Relaxed structures: HfTi3O8

One point defect at a time was put into HfTi3O8: O vacancy (site 2 of 8); O vacancy (site 7 of 8). The perfect cell has 24 atoms. Its lattice was held, and the atoms relaxed.

HfTi3O8 (Pm), relaxed in PBE:
{"group": "Pm", "cell": {"a": 6.092, "b": 3.836, "c": 9.203, "beta": 90.75}, "sites": [["Hf", "1a", 0.9941, 0, 0.6365], ["O", "1a", 0.0291, 0, 0.406], ["O", "1a", 0.2677, 0, 0.7463], ["O", "1a", 0.5125, 0, 0.09], ["O", "1a", 0.7504, 0, 0.7766], ["O", "1b", 0.2525, 0.5, 0.2413], ["O", "1b", 0.4793, 0.5, 0.9245], ["O", "1b", 0.7573, 0.5, 0.2465], ["O", "1b", 0.9529, 0.5, 0.5693], ["Ti", "1a", 0.4992, 0, 0.8739], ["Ti", "1b", 0.0045, 0.5, 0.3527], ["Ti", "1b", 0.5004, 0.5, 0.1363]]}

A neutral O vacancy (site 2 of 8) in HfTi3O8 (Pm), 24-atom cell, relaxed in PBE:
23
Lattice="-6.0916 3.8361 0.0399 6.0916 3.8361 -0.0399 0.0602 3.8361 -9.2023" pbc="T T T"
O -3.001 7.672 -8.395
O 3.191 7.672 -8.41
Ti 3.125 5.772 -7.982
Ti -2.966 5.737 -7.943
O 1.599 5.787 -6.978
O 1.599 9.557 -6.978
O -1.421 5.778 -6.94
O -1.421 9.566 -6.94
Ti 0.079 5.775 -5.948
Ti 0.079 9.569 -5.948
O 0.195 3.836 -5.453
O 0.151 7.672 -5.421
O -0.269 1.903 -3.927
O -0.269 5.769 -3.927
Hf -0.005 3.836 -3.349
Hf -0.139 7.672 -3.271
O 1.715 3.836 -2.411
O -1.588 3.836 -2.161
O -4.664 3.836 -2.091
Ti -3.073 3.836 -1.157
Ti 3.088 3.836 -1.229
O 3.112 5.735 -0.762
O -2.979 5.773 -0.722
